Relaxed structures: InGaAlAs3

In InGaAlAs3, every As atom was replaced by P or Sb. Each began in the structure of InGaAlAs3, and the atoms and the lattice relaxed within its symmetry.

InGaAlAs3 (Imm2), relaxed in LDA (SIESTA):
{"group": "Imm2", "cell": {"a": 4.09, "b": 4.097, "c": 17.371}, "sites": [["Al", "2b", 0, 0.5, 0.3297], ["As", "2a", 0, 0, 0.0917], ["As", "2a", 0, 0, 0.4077], ["As", "2a", 0, 0, 0.7503], ["Ga", "2b", 0, 0.5, 0.6706], ["In", "2b", 0, 0.5, 0]]}

InGaAlP3 (Imm2), relaxed in LDA (SIESTA):
{"group": "Imm2", "cell": {"a": 3.937, "b": 3.944, "c": 16.75}, "sites": [["Al", "2a", 0, 0, 0.3294], ["Ga", "2a", 0, 0, 0.6708], ["In", "2a", 0, 0, 0.0001], ["P", "2b", 0, 0.5, 0.0923], ["P", "2b", 0, 0.5, 0.4073], ["P", "2b", 0, 0.5, 0.7502]]}

InGaAlSb3 (Imm2), relaxed in LDA (SIESTA):
{"group": "Imm2", "cell": {"a": 4.406, "b": 4.412, "c": 18.676}, "sites": [["Al", "2a", 0, 0, 0.3301], ["Ga", "2a", 0, 0, 0.6698], ["In", "2a", 0, 0, 0.0003], ["Sb", "2b", 0, 0.5, 0.0906], ["Sb", "2b", 0, 0.5, 0.4096], ["Sb", "2b", 0, 0.5, 0.7495]]}

InGaAlP3 (Imm2), held on the lattice of InGaAlAs3, relaxed in LDA (SIESTA):
{"group": "Imm2", "cell": {"a": 4.09, "b": 4.097, "c": 17.371}, "sites": [["Al", "2a", 0, 0, 0.3296], ["Ga", "2a", 0, 0, 0.6706], ["In", "2a", 0, 0, 0], ["P", "2b", 0, 0.5, 0.0917], ["P", "2b", 0, 0.5, 0.4078], ["P", "2b", 0, 0.5, 0.7504]]}
